CsNaSn2O3 (C2)

This crystal was built from K2Pb2O3 (I213) by replacing 50% of the K by Cs in an ordered pattern, then replacing Pb by Sn, then replacing K by Na.

Method
Our DFT code relaxed the cell in r2SCAN, with our DFT code's soft PAW datasets, plane waves to 500 eV, Gaussian smearing of 0.02 eV. That geometry also served for the hybrid HSE06 (VASP). A copy was also relaxed with PBEsol (our DFT code).

Computing times, on virtual CPUs of a shared AMD EPYC server
Method | k-points | One run
r2SCAN (our DFT code) | 4×4×4 | 2 min on 1 CPU
PBEsol (our DFT code) | 4×4×4 | 71 s on 1 CPU
r2SCAN (our DFT code, second run) | 4×4×4 | 65 s on 1 CPU
TM (VASP) | 4×4×4 | not given
r2SCANh (our DFT code) | 3×3×3 | 85 s on 2 CPUs
HSE06 (VASP) | 3×3×3 | not given
One run is the wall time to compute the 14-atom cell from scratch, at fixed geometry with those k-points, plus any analysis of its bands, orbitals and charges, which differs between methods.

An atom moved by 1.0 Å as the cell relaxed, so its bonds may not be those that it was built with.

Structure
data_CsNaSn2O3
_symmetry_space_group_name_H-M 'C2'
_symmetry_Int_Tables_number 5
_cell_length_a 12.704
_cell_length_b 8.464
_cell_length_c 8.889
_cell_angle_alpha 90
_cell_angle_beta 134.07
_cell_angle_gamma 90
loop_
_atom_site_label
_atom_site_fract_x
_atom_site_fract_y
_atom_site_fract_z
O1 0 0.2506 0.5
O2 0 0.1429 0
O3 0.1919 0.2957 0.4284
O4 0.3115 0.0264 0.3189
Na1 0.0017 0.4804 0.6828
Cs1 0.4964 0.4743 0.2714
Sn1 0.2223 0.2848 0.6869
Sn2 0.2029 0.2417 0.2137

Properties
Property | r2SCAN | HSE06 | PBEsol
Band gap (eV) | 2.11 | 2.51 | 1.72
Formation energy (eV/atom) | −1.495 | n/a | −1.399
Volume per atom (Å³) | 24.53 | n/a | 23.86
Mean static permittivity | 7.2 | n/a | 8.2
Bulk modulus (GPa) | n/a | n/a | 16
Harmonic-mean electron mass (m_e) | 0.707 | n/a | 0.700

In r2SCAN the gap is direct; the valence edge is mainly O p, Sn p and Sn s.

Stability
At 0 K, r2SCAN finds no imaginary vibration at the zone centre, though the machine-learned potential MACE-MPA-0 finds almost no stiffness against one strain.